Computed properties of SrNiCuAu (Pm)

SrNiCuAu was derived from SrNiCu2 (R3m) by making a 1 + 1 superlattice of Cu and Au (11-20) planes.

How was it computed?
Structure relaxed by r2SCAN in the program VASP. Relaxed separately: PBEsol (Quantum ESPRESSO) and the machine-learned potential PET-OMat-S.

Computing times, on virtual CPUs of a shared Intel Xeon server
Method | k-points | One run
r2SCAN (VASP) | 8×7×5 | not given
r2SCAN (GPAW) | 8×7×5 | 10 min on 8 CPUs
PBEsol (Quantum ESPRESSO) | 8×7×5 | not given
MVS (VASP) | 8×7×5 | not given
LAK (VASP) | 8×7×5 | not given
PET-OMat-S | n/a | under 1 s on 1 CPU
One run is the wall time to compute the 8-atom cell from scratch, at fixed geometry with those k-points, plus any analysis of its bands, orbitals and charges, which differs between methods.

The properties listed below are for a state with no moment on Ni. The density of states is a broadened average over interpolated bands, and can be 20% or more from the value at the Fermi level itself. A review of the runs doubts the density of states, as the average over energy may be far from the value at the Fermi level itself, and can even change the other way.

Where are the atoms?
data_SrNiCuAu
_symmetry_space_group_name_H-M 'Pm'
_symmetry_Int_Tables_number 6
_cell_length_a 5.744
_cell_length_b 4.278
_cell_length_c 7.229
_cell_angle_alpha 90
_cell_angle_beta 109.58
_cell_angle_gamma 90
loop_
_atom_site_label
_atom_site_fract_x
_atom_site_fract_y
_atom_site_fract_z
Ni1 0.6232 0 0.1833
Ni2 0.1346 0.5 0.6926
Au1 0.9721 0 0.5016
Cu1 0.4935 0.5 0.0159
Au2 0.4024 0 0.8134
Cu2 0.8632 0.5 0.3003
Sr1 0.0003 0 0.9995
Sr2 0.5003 0.5 0.4986

What does the calculation predict?
Method | Formation energy (eV/atom) | Volume per atom (Å³) | Bulk modulus (GPa) | Density of states within 0.4 eV of E_F (states/eV per atom)
r2SCAN | −0.230 | 20.92 | n/a | 0.53
PBEsol | −0.188 | 20.31 | n/a | 0.55
PET-OMat-S | −0.239 | 21.29 | 59 | n/a

It has no band gap in r2SCAN.

What is known of its stability?
At 0 K, PET-OMat-S finds no imaginary vibration in a supercell of 32 atoms.